Crystal record: LaGdH2I4 (C2/m)

This crystal was derived from LaHBr2 (P63/mmc) by replacing Br by I, then replacing 50% of the La by Sc in an ordered pattern, then replacing Sc by Gd.

Method
The geometry is from rVV10 (420 eV cutoff) under symmetry constraints. Single-point runs followed with the hybrid HSE06+D3(BJ).

Computing times, on virtual CPUs of a shared AMD EPYC server
Method | k-points | One run
rVV10 | 6×4×6 | 90 s on 12 CPUs
r2SCAN+D3(BJ) | 6×4×6 | 54 s on 6 CPUs
HSE06+D3(BJ) | 4×2×4 | 1.7 min on 8 CPUs
HSE03 | 4×2×4 | 97 s on 8 CPUs
One run is the wall time to compute the 16-atom cell from scratch, at fixed geometry with those k-points, plus any analysis of its bands, orbitals and charges, which differs between methods. Semilocal runs correct the energies, forces and stresses of HSE06+D3(BJ) and HSE03 for a coarse k-mesh, and a single run's time leaves them out.

Spin-orbit coupling is left out of the properties listed below, though the crystal holds I. The formation energy's elemental references include the I2 molecule. rVV10: Without U the 4f levels lie too near the Fermi level. HSE06+D3(BJ): An open 4f shell can settle in one of several states, which need not be the lowest. The HSE06+D3(BJ) k-mesh is coarse, which can put its gap about 0.05 eV off. Bulk LaGdH2I4 was computed with parallel spins. At its relaxed geometry under rVV10, one antiparallel start ends within 15 meV per magnetic atom, so the true order is left open. The geometry comes from the rVV10 functional, which tends to make lattice constants too large, by up to about 3%.

Structure
The crystal is monoclinic (C2/m). Its primitive cell in extended XYZ format, in Å:
16
Lattice="-4.1477 0 0 0 7.1912 -0.0012 2.0739 -3.5933 -15.4421" pbc="T T T"
H -2.074 -1.288 -11.582
H 0 2.465 -11.582
H 0 4.729 -3.862
H -2.074 1.29 -3.86
I -2.074 -1.245 -6.064
I 0 2.451 -6.03
I 0 4.743 -9.414
I -2.074 1.247 -9.379
I 0 -2.447 -13.759
I -2.074 1.246 -13.775
I -2.074 5.947 -1.669
I 0 2.449 -1.683
Gd -2.074 3.596 -11.584
Gd -2.074 3.598 -3.86
La 0 -0.009 -11.579
La 0 0.011 -3.863

Properties
Method | Band gap (eV) | Formation energy (eV/atom) | Spin moment per atom (μB) | Volume per atom (Å³)
rVV10 | 1.42 | −1.537 | 0.88 | 28.79
HSE06+D3(BJ) | 3.54 | n/a | 0.88 | n/a

In rVV10 the valence edge is mainly I p and H s; the conduction edge is mainly Gd f.

Stability
At 0 K, the machine-learned potential PET-OMat-S+D3(BJ) finds no imaginary vibration in a supercell of 32 atoms.